Crystal record: TaInPI (P3m1)

The starting structure is that of TaInSe2 (P-6m2), with Se replaced by equal parts of P and I in one ordered arrangement.

The geometry is from rev-vdW-DF2 (VASP, 450 eV cutoff) under symmetry constraints.

Computing times, on virtual CPUs of a shared server
Method | k-points | One run
rev-vdW-DF2 (VASP) | 13×13×4 | 86 s on 4 CPUs
One run is the wall time to compute the 4-atom cell from scratch, at fixed geometry with those k-points, plus any analysis of its bands, orbitals and charges, which differs between methods.

The density of states is a broadened average over interpolated bands, and can be 20% or more from the value at the Fermi level itself. The formation energy's elemental references include the I2 molecule and orthorhombic P. The Fermi velocity is from interpolated bands, which at times puts it 10 to 20% too low. The k-mesh alone can make changes of about 3% in the density of states, so its trend here is hardly resolved.

The crystal is trigonal (P3m1). Its primitive cell in extended XYZ format, in Å:
4
Lattice="3.5001 0 0 -1.75 3.0312 0 0 0 9.8392" pbc="T T T"
P 0 2.021 3.122
In 0 2.021 0.48
I 0 2.021 6.584
Ta 1.75 1.01 4.573

Property | rev-vdW-DF2
Formation energy (eV/atom) | −0.285
Volume per atom (Å³) | 26.10
Density of states at E_F (states/eV per atom) | 0.57
Mean Fermi velocity (10⁵ m/s) | 2.7

It has no band gap in rev-vdW-DF2.